Relaxed structures: TiBO3

In TiBO3, one Ti atom in 8 was replaced by Mn or Zr. All runs used one cell of 40 atoms, in which the atoms and the lattice relaxed.

TiBO3 (R-3c), spin-polarized, relaxed in r2SCAN:
{"group": "R-3c", "cell": {"a": 4.671, "c": 14.831}, "sites": [["B", "6a", 0, 0, 0.25], ["O", "18e", 0, 0.2951, 0.25], ["Ti", "6b", 0, 0, 0]]}

Mn substituting for Ti in TiBO3 (R-3c), 1 in 8, spin-polarized, relaxed in r2SCAN:
{"group": "R-3", "cell": {"a": 9.345, "c": 14.919}, "sites": [["B", "6c", 0, 0, 0.2487], ["B", "18f", 0.0023, 0.5033, 0.7483], ["Mn", "3b", 0, 0, 0.5], ["O", "18f", 0.0005, 0.8528, 0.7514], ["O", "18f", 0.0015, 0.3552, 0.7522], ["O", "18f", 0.0164, 0.8357, 0.0817], ["O", "18f", 0.0177, 0.1922, 0.5888], ["Ti", "3a", 0, 0, 0], ["Ti", "9d", 0, 0.5, 0.5], ["Ti", "9e", 0, 0.5, 0]]}

Mn substituting for Ti in TiBO3 (R-3c), 1 in 8, spin-polarized, relaxed in PBEsol:
{"group": "R-3", "cell": {"a": 9.321, "c": 14.733}, "sites": [["B", "6c", 0, 0, 0.2494], ["B", "18f", 0.0009, 0.5021, 0.7486], ["Mn", "3b", 0, 0, 0.5], ["O", "18f", 0, 0.1485, 0.2494], ["O", "18f", 0.0009, 0.6474, 0.2489], ["O", "18f", 0.0165, 0.1892, 0.5883], ["O", "18f", 0.0165, 0.8341, 0.0833], ["Ti", "3a", 0, 0, 0], ["Ti", "9d", 0, 0.5, 0.5], ["Ti", "9e", 0, 0.5, 0]]}

Mn substituting for Ti in TiBO3 (R-3c), 1 in 8, spin-polarized, relaxed in HSE06:
{"group": "R-3", "cell": {"a": 9.342, "c": 15.012}, "sites": [["B", "6c", 0, 0, 0.2476], ["B", "18f", 0.0026, 0.5011, 0.7468], ["Mn", "3b", 0, 0, 0.5], ["O", "18f", 0.0001, 0.3533, 0.752], ["O", "18f", 0.0036, 0.8548, 0.7525], ["O", "18f", 0.019, 0.841, 0.0784], ["O", "18f", 0.0194, 0.1952, 0.5893], ["Ti", "3a", 0, 0, 0], ["Ti", "9d", 0, 0.5, 0.5], ["Ti", "9e", 0, 0.5, 0]]}

Zr substituting for Ti in TiBO3 (R-3c), 1 in 8, spin-polarized, relaxed in r2SCAN:
{"group": "R-3", "cell": {"a": 9.407, "c": 15.07}, "sites": [["B", "6c", 0, 0, 0.2507], ["B", "18f", 0.0047, 0.5017, 0.7496], ["O", "18f", 0.0011, 0.3541, 0.7495], ["O", "18f", 0.0042, 0.1489, 0.251], ["O", "18f", 0.0172, 0.8311, 0.0845], ["O", "18f", 0.0227, 0.1889, 0.5837], ["Ti", "3a", 0, 0, 0], ["Ti", "9d", 0, 0.5, 0.5], ["Ti", "9e", 0, 0.5, 0], ["Zr", "3b", 0, 0, 0.5]]}

Zr substituting for Ti in TiBO3 (R-3c), 1 in 8, spin-polarized, relaxed in PBEsol:
{"group": "R-3", "cell": {"a": 9.377, "c": 14.866}, "sites": [["B", "6c", 0, 0, 0.249], ["B", "18f", 0.0057, 0.5017, 0.7488], ["O", "18f", 0.0005, 0.1482, 0.2496], ["O", "18f", 0.001, 0.3524, 0.7502], ["O", "18f", 0.0171, 0.8346, 0.083], ["O", "18f", 0.0222, 0.1901, 0.5849], ["Ti", "3a", 0, 0, 0], ["Ti", "9d", 0, 0.5, 0.5], ["Ti", "9e", 0, 0.5, 0], ["Zr", "3b", 0, 0, 0.5]]}

Zr substituting for Ti in TiBO3 (R-3c), 1 in 8, spin-polarized, relaxed in HSE06:
{"group": "R-3", "cell": {"a": 9.396, "c": 15.169}, "sites": [["B", "6c", 0, 0, 0.2524], ["B", "18f", 0.0036, 0.5027, 0.7509], ["O", "18f", 0.0015, 0.3559, 0.7491], ["O", "18f", 0.0059, 0.1495, 0.2526], ["O", "18f", 0.0162, 0.8266, 0.0892], ["O", "18f", 0.0207, 0.1866, 0.5838], ["Ti", "3a", 0, 0, 0], ["Ti", "9d", 0, 0.5, 0.5], ["Ti", "9e", 0, 0.5, 0], ["Zr", "3b", 0, 0, 0.5]]}
